Relaxed structures: HfMoAs

One point defect at a time was put into HfMoAs: Mo vacancy; H interstitial; O interstitial. The perfect cell has 27 atoms. Its lattice was held, and the atoms relaxed.

HfMoAs (P31m), relaxed in r2SCAN:
{"group": "P31m", "cell": {"a": 7.088, "c": 3.475}, "sites": [["As", "1a", 0, 0, 0.0003], ["As", "2b", "1/3", "2/3", 0.4997], ["Hf", "3c", 0, 0.6002, 0.9998], ["Mo", "3c", 0, 0.2561, 0.5003]]}

HfMoAs (P31m), relaxed in PBEsol:
{"group": "P31m", "cell": {"a": 7.044, "c": 3.448}, "sites": [["As", "1a", 0, 0, 0.0002], ["As", "2b", "1/3", "2/3", 0.4998], ["Hf", "3c", 0, 0.5993, 0.9999], ["Mo", "3c", 0, 0.2561, 0.5002]]}

HfMoAs (P31m), relaxed in r2SCAN+D3(BJ):
{"group": "P31m", "cell": {"a": 7.056, "c": 3.456}, "sites": [["As", "1a", 0, 0, 0.9997], ["As", "2b", "1/3", "2/3", 0.5002], ["Hf", "3c", 0, 0.4, 0.0002], ["Mo", "3c", 0, 0.7436, 0.4997]]}

A neutral Mo vacancy in HfMoAs (P31m), 27-atom cell, relaxed in r2SCAN:
26
Lattice="7.0877 0 3.4745 -3.5438 6.1381 3.4745 -3.5438 -6.1381 3.4745" pbc="T T T"
Mo -0.908 -1.55 1.735
Mo 1.797 0.011 1.735
As -0.09 0.155 3.408
Hf -2.079 -3.702 3.469
Hf 1.385 -2.399 3.479
Hf 4.245 -0.051 3.469
Hf -2.845 -0.039 3.485
Hf 1.456 2.444 3.485
Hf -2.154 3.731 3.491
As 0.023 -4.116 5.19
As -3.548 -2.093 5.207
As 3.552 -2.078 5.19
Mo -0.881 -1.585 5.193
Mo -5.284 -0.012 5.243
Mo 1.813 -0.029 5.193
As -3.526 2.03 5.222
As 3.587 2.026 5.207
As 0.005 4.068 5.222
Mo 2.652 4.571 5.243
Mo -0.904 1.565 5.285
Hf 1.43 -2.477 6.921
Hf -2.816 -0.024 6.944
Hf 1.429 2.427 6.944
As 3.448 -5.973 7.03
As 0.021 -0.037 6.952
Mo -0.903 1.563 8.614

A neutral Mo vacancy in HfMoAs (P31m), 27-atom cell, relaxed in PBEsol:
26
Lattice="7.0436 0 3.4478 -3.5218 6.0999 3.4478 -3.5218 -6.0999 3.4478" pbc="T T T"
Mo -0.897 -1.551 1.722
Mo 1.792 0.001 1.722
Hf -2.072 -3.665 3.441
Hf 1.377 -2.384 3.448
Hf 4.21 -0.038 3.441
As -0.102 0.176 3.359
Hf -2.843 -0.036 3.455
Hf 1.452 2.444 3.455
Hf -2.127 3.685 3.466
As 0.022 -4.086 5.148
As 3.527 -2.062 5.148
Mo -0.874 -1.568 5.139
Mo 1.795 -0.027 5.139
As -3.521 -2.07 5.168
Mo -5.254 -0.017 5.214
As -3.504 2.009 5.186
As 3.554 2.014 5.168
As 0.012 4.039 5.186
Mo 2.641 4.541 5.214
Mo -0.897 1.553 5.251
Hf 1.432 -2.48 6.874
Hf -2.803 -0.031 6.896
As 0.027 -0.047 6.899
Hf 1.428 2.412 6.896
As 3.421 -5.925 6.99
Mo -0.895 1.55 8.544

A neutral Mo vacancy in HfMoAs (P31m), 27-atom cell, relaxed in r2SCAN+D3(BJ):
26
Lattice="7.0564 0 3.4563 -3.5282 6.111 3.4563 -3.5282 -6.111 3.4563" pbc="T T T"
Mo -0.905 -1.546 1.726
Mo 1.792 0.011 1.726
As -0.093 0.162 3.383
Hf -2.074 -3.683 3.452
Hf 1.378 -2.387 3.46
Hf -2.835 -0.039 3.466
Hf 4.227 -0.046 3.452
Hf 1.451 2.436 3.466
Hf -2.139 3.706 3.473
As 0.023 -4.096 5.162
As -3.534 -2.088 5.18
As 3.536 -2.068 5.162
Mo -0.88 -1.577 5.163
Mo -5.26 -0.014 5.218
Mo 1.806 -0.027 5.163
As -3.512 2.019 5.196
As 3.575 2.016 5.18
As 0.007 4.051 5.196
Mo 2.642 4.549 5.218
Mo -0.901 1.561 5.257
Hf 1.427 -2.472 6.888
Hf -2.806 -0.027 6.908
As 0.022 -0.039 6.915
Hf 1.426 2.417 6.908
As 3.431 -5.943 6.999
Mo -0.899 1.558 8.569

A neutral H interstitial in HfMoAs (P31m), 27-atom cell, relaxed in r2SCAN:
28
Lattice="7.0877 0 3.4745 -3.5438 6.1381 3.4745 -3.5438 -6.1381 3.4745" pbc="T T T"
Mo 1.809 -0.004 1.718
Mo -0.923 1.565 1.734
Mo -0.923 -1.573 1.773
Hf -2.171 -3.751 3.476
Hf 1.445 -2.453 3.47
H -1.61 -1.814 3.481
Hf -2.868 0.042 3.479
Hf 4.237 0.008 3.471
As 0.047 0.055 3.475
Hf 1.423 2.475 3.471
Hf -2.136 3.678 3.479
Mo 2.626 -4.568 5.215
As -0.007 -4.084 5.206
As -3.575 -2.048 5.231
As 3.524 -2.045 5.197
Mo -0.919 -1.569 5.188
Mo -5.286 0.003 5.216
Mo 1.812 0.005 5.229
Mo -0.919 1.574 5.213
As -3.56 2.058 5.22
As 3.533 2.057 5.207
As 0.001 4.095 5.206
Mo 2.628 4.566 5.203
Hf 1.424 -2.447 6.947
Hf -2.842 0.012 6.945
Hf 1.411 2.456 6.947
As 3.519 6.12 6.948
As -0.008 0.009 6.951

A neutral H interstitial in HfMoAs (P31m), 27-atom cell, relaxed in PBEsol:
28
Lattice="7.0436 0 3.4478 -3.5218 6.0999 3.4478 -3.5218 -6.0999 3.4478" pbc="T T T"
Mo 1.799 -0.005 1.705
Mo -0.915 1.554 1.722
Mo -0.913 -1.563 1.756
Hf -2.152 -3.724 3.449
Hf 1.434 -2.442 3.443
Hf 4.206 0.006 3.444
As 0.045 0.052 3.449
Hf 1.417 2.461 3.444
H -1.631 -1.77 3.455
Hf -2.856 0.041 3.452
Hf -2.119 3.649 3.452
Mo 2.611 -4.541 5.175
As -0.005 -4.06 5.166
As -3.549 -2.036 5.191
As 3.504 -2.034 5.156
Mo -0.909 -1.559 5.151
Mo -5.253 0.001 5.177
Mo 1.802 0.003 5.188
Mo -0.912 1.562 5.173
As -3.536 2.044 5.181
As 3.513 2.043 5.165
As 0.001 4.067 5.165
Mo 2.613 4.537 5.163
Hf 1.42 -2.438 6.893
Hf -2.829 0.01 6.892
As -0.007 0.008 6.898
Hf 1.406 2.445 6.893
As 3.498 6.082 6.895

A neutral H interstitial in HfMoAs (P31m), 27-atom cell, relaxed in r2SCAN+D3(BJ):
28
Lattice="7.0564 0 3.4563 -3.5282 6.111 3.4563 -3.5282 -6.111 3.4563" pbc="T T T"
Mo 1.803 -0.004 1.709
Mo -0.919 1.56 1.726
Mo -0.919 -1.567 1.761
Hf -2.161 -3.733 3.458
Hf 1.438 -2.443 3.451
H -1.61 -1.798 3.463
Hf -2.856 0.04 3.46
Hf 4.218 0.007 3.453
As 0.046 0.053 3.457
Hf 1.417 2.464 3.453
Hf -2.126 3.661 3.46
Mo 2.614 -4.546 5.188
As -0.007 -4.066 5.179
As -3.558 -2.039 5.204
As 3.509 -2.036 5.17
Mo -0.915 -1.563 5.163
Mo -5.261 0.002 5.189
Mo 1.806 0.004 5.201
Mo -0.916 1.568 5.186
As -3.544 2.049 5.193
As 3.518 2.047 5.179
As 0.001 4.076 5.178
Mo 2.616 4.544 5.176
Hf 1.418 -2.437 6.91
Hf -2.831 0.012 6.909
As -0.007 0.009 6.915
Hf 1.406 2.447 6.911
As 3.504 6.094 6.911

A neutral O interstitial in HfMoAs (P31m), 27-atom cell, relaxed in r2SCAN:
28
Lattice="7.0877 0 3.4745 -3.5438 6.1381 3.4745 -3.5438 -6.1381 3.4745" pbc="T T T"
Mo -0.945 -1.572 1.577
Mo 1.83 0.002 1.699
Mo -0.929 1.529 1.752
Hf 1.447 -2.469 3.442
Hf -2.218 -3.722 3.472
O -1.616 -1.743 3.477
Hf -2.847 -0.009 3.481
Hf 4.247 0.014 3.463
As 0.143 0.085 3.48
Hf 1.45 2.485 3.489
Hf -2.149 3.659 3.479
As 3.452 -2.064 5.118
Mo 2.596 -4.572 5.214
As -0.019 -4.072 5.205
Mo -5.271 0.011 5.22
Mo -0.931 1.558 5.207
As -3.572 2.047 5.215
As 3.541 2.033 5.21
As -0.006 4.092 5.2
Mo 2.632 4.563 5.207
As -3.631 -2.079 5.314
Mo 1.83 0.006 5.25
Mo -0.935 -1.556 5.376
Hf -2.817 0.012 6.949
Hf 1.422 2.467 6.933
Hf 1.42 -2.452 6.968
As 0.021 0.034 6.982
As 0.004 -0.002 10.393

A neutral O interstitial in HfMoAs (P31m), 27-atom cell, relaxed in PBEsol:
28
Lattice="7.0436 0 3.4478 -3.5218 6.0999 3.4478 -3.5218 -6.0999 3.4478" pbc="T T T"
Mo -0.934 -1.559 1.578
Mo 1.818 0 1.682
Mo -0.919 1.523 1.739
Hf -2.193 -3.697 3.449
Hf 1.434 -2.456 3.417
Hf 4.215 0.012 3.435
O -1.624 -1.716 3.454
Hf -2.845 0.008 3.455
As 0.13 0.062 3.451
Hf 1.438 2.459 3.461
Hf -2.134 3.63 3.451
As 3.437 -2.049 5.081
Mo 2.582 -4.54 5.174
As -0.016 -4.049 5.169
Mo -5.235 0.011 5.181
Mo 1.818 0.006 5.211
Mo -0.923 1.544 5.161
As -3.548 2.037 5.175
As 3.519 2.023 5.166
As -0.007 4.064 5.157
Mo 2.616 4.536 5.165
As -3.602 -2.065 5.274
Mo -0.921 -1.547 5.326
Hf 1.419 -2.442 6.914
Hf -2.804 0.012 6.896
As 0.021 0.035 6.929
Hf 1.413 2.453 6.878
As 0.003 0.001 10.311

A neutral O interstitial in HfMoAs (P31m), 27-atom cell, relaxed in r2SCAN+D3(BJ):
28
Lattice="7.0564 0 3.4563 -3.5282 6.111 3.4563 -3.5282 -6.111 3.4563" pbc="T T T"
Mo -0.939 -1.567 1.567
Mo 1.823 0.001 1.691
Mo -0.925 1.526 1.742
Hf 1.437 -2.458 3.426
Hf 4.226 0.014 3.444
Hf -2.205 -3.708 3.455
O -1.605 -1.736 3.46
Hf -2.839 -0.007 3.463
As 0.135 0.08 3.461
Hf 1.441 2.471 3.47
Hf -2.138 3.642 3.46
As 3.44 -2.054 5.093
Mo 2.585 -4.548 5.188
As -0.019 -4.054 5.179
Mo -5.244 0.011 5.192
Mo 1.822 0.005 5.221
Mo -0.929 1.552 5.177
As -3.556 2.038 5.187
As 3.525 2.025 5.182
As -0.007 4.073 5.172
Mo 2.619 4.541 5.179
As -3.611 -2.069 5.285
Mo -0.929 -1.552 5.351
Hf 1.416 -2.442 6.931
Hf -2.807 0.014 6.913
As 0.021 0.036 6.946
Hf 1.414 2.457 6.896
As 0.004 -0.001 10.337
